Relaxed structures: Ba2MgMoO6

The Mg and Mo atoms of Ba2MgMoO6 were arranged in different patterns on the sites that they share. All patterns used one cell of 20 atoms with 4 of these sites, and the atoms and the lattice relaxed.

Ba2MgMoO6 (Fm-3m), relaxed in r2SCAN (VASP):
{"group": "Fm-3m", "cell": {"a": 8.095}, "sites": [["Ba", "8c", 0.25, 0.25, 0.25], ["Mg", "4a", 0, 0, 0], ["Mo", "4b", 0, 0, 0.5], ["O", "24e", 0, 0, 0.2614]]}

Ba2MgMoO6 (P4/mmm), P4/mmm order with 67% unlike pairs, relaxed in r2SCAN (VASP):
{"group": "P4/mmm", "cell": {"a": 5.765, "c": 4.05}, "sites": [["Ba", "2e", 0, 0.5, 0.5], ["Mg", "1a", 0, 0, 0], ["Mo", "1c", 0.5, 0.5, 0], ["O", "1b", 0, 0, 0.5], ["O", "1d", 0.5, 0.5, 0.5], ["O", "4j", 0.2686, 0.2686, 0]]}

Ba2MgMoO6 (P4/mmm), P4/mmm order with 67% unlike pairs, relaxed in PBEsol (VASP):
{"group": "P4/mmm", "cell": {"a": 5.727, "c": 4.027}, "sites": [["Ba", "2e", 0, 0.5, 0.5], ["Mg", "1a", 0, 0, 0], ["Mo", "1c", 0.5, 0.5, 0], ["O", "1b", 0, 0, 0.5], ["O", "1d", 0.5, 0.5, 0.5], ["O", "4j", 0.2673, 0.2673, 0]]}

Ba2MgMoO6 (P4/mmm), P4/mmm order with 33% unlike pairs, relaxed in r2SCAN (VASP):
{"group": "P4/mmm", "cell": {"a": 4.005, "c": 8.43}, "sites": [["Ba", "2g", 0, 0, 0.2197], ["Mg", "1c", 0.5, 0.5, 0], ["Mo", "1d", 0.5, 0.5, 0.5], ["O", "2e", 0, 0.5, 0.5], ["O", "2f", 0, 0.5, 0], ["O", "2h", 0.5, 0.5, 0.2798]]}

Ba2MgMoO6 (P4/mmm), P4/mmm order with 33% unlike pairs, relaxed in PBEsol (VASP):
{"group": "P4/mmm", "cell": {"a": 3.985, "c": 8.348}, "sites": [["Ba", "2g", 0, 0, 0.2196], ["Mg", "1c", 0.5, 0.5, 0], ["Mo", "1d", 0.5, 0.5, 0.5], ["O", "2e", 0, 0.5, 0.5], ["O", "2f", 0, 0.5, 0], ["O", "2h", 0.5, 0.5, 0.2775]]}
